Crystal record: AgCuAu (I4mm)

AgCuAu was modelled from AgCuIn (Imm2; itself made from In by substitution) by replacing In by Au.

Structure relaxed by PBEsol in the program Quantum ESPRESSO. Relaxed separately: the machine-learned potential PET-OMAD-S, LAK (VASP) and PBE (VASP).

Computing times, on virtual CPUs of a shared server
Method | k-points | One run
PBEsol (Quantum ESPRESSO) | 12×12×12 | 86 s on 4 CPUs
PBE (VASP) | 12×12×12 | not given
LAK (VASP) | 12×12×12 | not given
MS2 (GPAW) | 12×12×12 | not given
PET-OMAD-S | n/a | under 1 s on 1 CPU
One run is the wall time to compute the 3-atom cell from scratch, at fixed geometry with those k-points, plus any analysis of its bands, orbitals and charges, which differs between methods.

The cell's proportions changed by 45% as it relaxed. The density of states is a broadened average over interpolated bands, and can be 20% or more from the value at the Fermi level itself. The Fermi velocity is from interpolated bands, which at times puts it 10 to 20% too low.

Tetragonal, I4mm (No. 107), with a = 2.839 Å, c = 11.158 Å
Cu 2a (0, 0, 0.6675)
Ag 2a (0, 0, 0.0095)
Au 2a (0, 0, 0.3230)

Property | PBEsol | PET-OMAD-S | LAK | PBE
Formation energy (eV/atom) | −0.008 | −0.005 | −0.006 | −0.009
Volume per atom (Å³) | 14.98 | 14.99 | 16.94 | 15.94
Bulk modulus (GPa) | n/a | 139 | n/a | n/a
Density of states at E_F (states/eV per atom) | 0.30 | n/a | 0.27 | 0.30
Mean Fermi velocity (10⁵ m/s) | 10.5 | n/a | 11.0 | 10.5

It has no band gap in PBEsol.

At 0 K, PET-OMAD-S finds no imaginary vibration in a supercell of 12 atoms.